Relaxed structures: WMoS2Se2

In WMoS2Se2, one S atom in 8 (site 2 of 4) was replaced by N, P or Cl. All runs used one cell of 24 atoms, in which the atoms and the lattice relaxed.

WMoS2Se2 (Pm), relaxed in r2SCAN+D3(BJ):
{"group": "Pm", "cell": {"a": 5.596, "b": 3.233, "c": 12.741, "beta": 90.0}, "sites": [["Mo", "1a", 0.8339, 0, 0.7573], ["Mo", "1b", 0.3334, 0.5, 0.7574], ["S", "1a", 0.1673, 0, 0.8768], ["S", "1b", 0.3325, 0.5, 0.1257], ["S", "1b", 0.3325, 0.5, 0.3687], ["S", "1b", 0.6667, 0.5, 0.8765], ["Se", "1a", 0.1674, 0, 0.6245], ["Se", "1a", 0.8336, 0, 0.3787], ["Se", "1a", 0.8336, 0, 0.1154], ["Se", "1b", 0.6665, 0.5, 0.6247], ["W", "1a", 0.1723, 0, 0.2472], ["W", "1b", 0.6604, 0.5, 0.2471]]}

WMoS2Se2 (Pm), relaxed in rVV10:
{"group": "Pm", "cell": {"a": 5.683, "b": 3.284, "c": 12.833, "beta": 90.0}, "sites": [["Mo", "1a", 0.8339, 0, 0.7577], ["Mo", "1b", 0.3332, 0.5, 0.7579], ["S", "1a", 0.1672, 0, 0.878], ["S", "1b", 0.3324, 0.5, 0.1245], ["S", "1b", 0.3325, 0.5, 0.3696], ["S", "1b", 0.6666, 0.5, 0.8777], ["Se", "1a", 0.1675, 0, 0.6232], ["Se", "1a", 0.8338, 0, 0.3802], ["Se", "1a", 0.8338, 0, 0.1137], ["Se", "1b", 0.6664, 0.5, 0.6235], ["W", "1a", 0.1727, 0, 0.2471], ["W", "1b", 0.6601, 0.5, 0.247]]}

WMoS2Se2 (Pm), relaxed in r2SCAN+rVV10:
{"group": "Pm", "cell": {"a": 5.602, "b": 3.236, "c": 12.823, "beta": 90.01}, "sites": [["Mo", "1a", 0.8338, 0, 0.7572], ["Mo", "1b", 0.3334, 0.5, 0.7573], ["S", "1a", 0.1673, 0, 0.8761], ["S", "1b", 0.3324, 0.5, 0.1264], ["S", "1b", 0.3326, 0.5, 0.3681], ["S", "1b", 0.6668, 0.5, 0.8759], ["Se", "1a", 0.1673, 0, 0.6251], ["Se", "1a", 0.8336, 0, 0.1162], ["Se", "1a", 0.8337, 0, 0.378], ["Se", "1b", 0.6665, 0.5, 0.6253], ["W", "1a", 0.1723, 0, 0.2472], ["W", "1b", 0.6604, 0.5, 0.2472]]}

N substituting for S (site 2 of 4) in WMoS2Se2 (Pm), 1 in 8, relaxed in r2SCAN+D3(BJ):
24
Lattice="-5.576 3.2201 -0.0038 5.576 3.2201 0.0038 -0.0086 -3.2201 -12.7016" pbc="T T T"
S 1.848 -1.61 -11.15
S -0.939 0 -11.152
S 4.637 0 -11.148
S 1.847 1.61 -11.145
Mo 0.917 0 -9.622
Mo -1.869 1.61 -9.633
Mo 3.708 1.61 -9.624
Mo 0.917 3.221 -9.622
Se -0.947 0.003 -7.93
Se -3.723 1.61 -7.936
Se 1.85 1.61 -7.93
Se -0.947 3.217 -7.93
Se 0.921 -0.008 -4.857
Se 0.921 3.228 -4.857
S 3.738 1.61 -4.725
N -1.854 1.61 -4.181
W -1.01 0.093 -3.185
W -3.577 1.61 -3.188
W 1.897 1.61 -3.199
W -1.01 3.127 -3.185
S -1.843 4.83 -1.668
S -1.854 1.61 -1.481
Se -4.653 3.211 -1.538
Se 0.923 3.229 -1.535

N substituting for S (site 2 of 4) in WMoS2Se2 (Pm), 1 in 8, relaxed in rVV10:
24
Lattice="-5.6632 3.2707 -0.0031 5.6632 3.2707 0.0031 -0.0072 -3.2707 -12.7929" pbc="T T T"
S 1.878 -1.635 -11.246
S -0.951 0 -11.247
S 4.712 0 -11.244
S 1.878 1.635 -11.239
Mo 0.933 -0.001 -9.698
Mo -1.895 1.635 -9.709
Mo 3.768 1.635 -9.701
Mo 0.933 3.271 -9.698
Se -0.96 0.004 -7.971
Se -3.777 1.635 -7.977
Se 1.882 1.635 -7.972
Se -0.96 3.267 -7.971
Se 0.934 -0.008 -4.911
Se 0.934 3.279 -4.911
S 3.796 1.635 -4.771
N -1.883 1.635 -4.21
W -1.028 0.094 -3.207
W -3.633 1.635 -3.211
W 1.927 1.635 -3.221
W -1.028 3.177 -3.207
S -1.872 4.906 -1.667
S -1.883 1.635 -1.474
Se -4.727 3.261 -1.528
Se 0.936 3.28 -1.525

N substituting for S (site 2 of 4) in WMoS2Se2 (Pm), 1 in 8, relaxed in r2SCAN+rVV10:
24
Lattice="-5.5814 3.2233 -0.0038 5.5814 3.2233 0.0038 -0.0086 -3.2233 -12.7813" pbc="T T T"
S 1.85 -1.612 -11.21
S -0.939 0 -11.212
S 4.642 0 -11.208
S 1.849 1.612 -11.205
Mo 0.918 0 -9.68
Mo -1.87 1.612 -9.69
Mo 3.712 1.612 -9.682
Mo 0.918 3.224 -9.68
Se -0.947 0.003 -7.986
Se -3.726 1.612 -7.991
Se 1.852 1.612 -7.985
Se -0.947 3.22 -7.986
Se 0.921 -0.008 -4.88
Se 0.921 3.231 -4.88
S 3.741 1.612 -4.748
N -1.856 1.612 -4.202
W -1.011 0.093 -3.207
W -3.58 1.612 -3.211
W 1.898 1.612 -3.221
W -1.011 3.13 -3.207
S -1.845 4.835 -1.689
Se -4.658 3.214 -1.559
Se 0.923 3.233 -1.556
S -1.856 1.612 -1.5

P substituting for S (site 2 of 4) in WMoS2Se2 (Pm), 1 in 8, relaxed in r2SCAN+D3(BJ):
24
Lattice="-5.6229 3.2472 0.0001 5.6229 3.2472 -0.0001 0.0003 -3.2472 -12.5421" pbc="T T T"
S 1.875 -1.624 -10.988
S -0.937 -0.001 -10.992
S 4.685 0.001 -10.992
S 1.876 1.624 -10.987
Mo 0.936 -0.001 -9.474
Mo -1.872 1.624 -9.478
Mo 3.752 1.624 -9.477
Mo 0.936 3.248 -9.474
Se -0.942 0.004 -7.788
Se -3.74 1.624 -7.791
Se 1.878 1.624 -7.795
Se -0.942 3.243 -7.788
Se 0.932 -0.003 -4.781
Se 0.932 3.25 -4.781
P -1.869 1.624 -4.68
S 3.756 1.624 -4.655
W -0.978 0.009 -3.126
W -3.702 1.624 -3.126
W 1.911 1.624 -3.127
W -0.978 3.238 -3.126
S -1.872 1.624 -1.577
S -1.887 4.871 -1.586
Se 0.94 3.237 -1.458
Se -4.683 3.257 -1.458

P substituting for S (site 2 of 4) in WMoS2Se2 (Pm), 1 in 8, relaxed in rVV10:
24
Lattice="-5.712 3.2985 -0.0002 5.712 3.2985 0.0002 -0.0004 -3.2985 -12.6669" pbc="T T T"
S 1.905 -1.649 -11.114
S -0.953 -0.001 -11.118
S 4.759 0.001 -11.118
S 1.905 1.649 -11.112
Mo 0.95 -0.001 -9.581
Mo -1.902 1.649 -9.586
Mo 3.811 1.649 -9.584
Mo 0.95 3.3 -9.581
Se -0.958 0.004 -7.861
Se -3.799 1.649 -7.865
Se 1.908 1.649 -7.868
Se -0.958 3.295 -7.861
Se 0.946 -0.003 -4.836
Se 0.946 3.301 -4.836
P -1.899 1.649 -4.724
S 3.816 1.649 -4.7
W -0.996 0.01 -3.149
W -3.759 1.649 -3.149
W 1.942 1.649 -3.15
W -0.996 3.288 -3.149
S -1.901 1.649 -1.576
S -1.917 4.948 -1.586
Se -4.758 3.308 -1.449
Se 0.954 3.289 -1.449

P substituting for S (site 2 of 4) in WMoS2Se2 (Pm), 1 in 8, relaxed in r2SCAN+rVV10:
24
Lattice="-5.6291 3.2508 0.0001 5.6291 3.2508 -0.0001 0.0002 -3.2508 -12.6213" pbc="T T T"
S -0.938 0 -11.052
S 4.691 0 -11.053
S 1.877 -1.625 -11.049
S 1.878 1.625 -11.047
Mo 0.937 -0.001 -9.532
Mo -1.874 1.625 -9.536
Mo 3.756 1.625 -9.535
Mo 0.937 3.252 -9.532
Se 1.88 1.625 -7.851
Se -0.943 0.004 -7.844
Se -3.745 1.625 -7.848
Se -0.943 3.247 -7.844
Se 0.932 -0.003 -4.804
Se 0.932 3.253 -4.804
P -1.871 1.625 -4.703
S 3.76 1.625 -4.677
W -0.979 0.01 -3.147
W -3.706 1.625 -3.147
W 1.913 1.625 -3.148
W -0.979 3.241 -3.147
S -1.874 1.625 -1.596
S -1.889 4.876 -1.605
Se 0.94 3.241 -1.478
Se -4.689 3.261 -1.477

Cl substituting for S (site 2 of 4) in WMoS2Se2 (Pm), 1 in 8, relaxed in r2SCAN+D3(BJ):
24
Lattice="-5.5906 3.2243 0.0017 5.5906 3.2243 -0.0017 0.0037 -3.2243 -12.7934" pbc="T T T"
S 1.866 -1.612 -11.218
S -0.933 0.001 -11.217
S 4.657 -0.001 -11.218
S 1.866 1.612 -11.216
Mo 0.932 0.002 -9.695
Mo -1.862 1.612 -9.692
Mo 3.726 1.612 -9.697
Mo 0.932 3.222 -9.695
Se -0.931 -0.003 -8
Se -3.726 1.612 -8.003
Se 1.867 1.612 -7.996
Se -0.931 3.227 -8
Cl -1.835 1.612 -4.94
Se 0.927 -0.013 -4.8
Se 0.927 3.237 -4.8
S 3.723 1.612 -4.686
W -1.02 0.061 -3.141
W -3.576 1.612 -3.135
W 1.896 1.612 -3.138
W -1.02 3.164 -3.141
S -1.832 4.836 -1.611
S -1.84 1.612 -1.501
Se -4.679 3.191 -1.491
Se 0.911 3.258 -1.492

Cl substituting for S (site 2 of 4) in WMoS2Se2 (Pm), 1 in 8, relaxed in rVV10:
24
Lattice="-5.6753 3.2793 0.0032 5.6753 3.2793 -0.0032 0.0073 -3.2793 -12.8348" pbc="T T T"
S 1.895 -1.64 -11.269
S -0.947 0 -11.273
S 4.728 0 -11.276
S 1.895 1.64 -11.273
Mo 0.947 0.003 -9.73
Mo -1.886 1.64 -9.727
Mo 3.786 1.64 -9.733
Mo 0.947 3.277 -9.73
Se -0.945 0 -7.995
Se -3.778 1.64 -7.999
Se 1.897 1.64 -7.998
Se -0.945 3.279 -7.995
Se 0.949 0 -4.872
Cl -1.862 1.64 -4.892
Se 0.949 3.28 -4.872
S 3.78 1.64 -4.743
W -0.976 -0.027 -3.152
W 1.931 1.64 -3.154
W -0.976 3.306 -3.152
W -3.752 1.64 -3.14
S -1.874 1.64 -1.609
S -1.868 4.919 -1.569
Se -4.74 3.266 -1.43
Se 0.935 3.292 -1.434

Cl substituting for S (site 2 of 4) in WMoS2Se2 (Pm), 1 in 8, relaxed in r2SCAN+rVV10:
24
Lattice="-5.594 3.2267 0.0011 5.594 3.2267 -0.0011 0.0024 -3.2267 -12.8627" pbc="T T T"
S 1.866 -1.613 -11.272
S -0.935 0.001 -11.271
S 4.659 -0.001 -11.272
S 1.866 1.613 -11.27
Mo 0.932 0.002 -9.746
Mo -1.864 1.613 -9.743
Mo 3.727 1.613 -9.747
Mo 0.932 3.225 -9.746
Se -3.73 1.613 -8.051
Se -0.933 -0.002 -8.048
Se 1.866 1.613 -8.044
Se -0.933 3.229 -8.048
Cl -1.838 1.613 -4.962
Se 0.928 -0.012 -4.821
Se 0.928 3.239 -4.821
S 3.726 1.613 -4.706
W -1.021 0.062 -3.158
W -3.579 1.613 -3.154
W 1.898 1.613 -3.156
W -1.021 3.164 -3.158
S -1.833 4.84 -1.627
S -1.843 1.613 -1.516
Se -4.682 3.195 -1.507
Se 0.912 3.259 -1.508
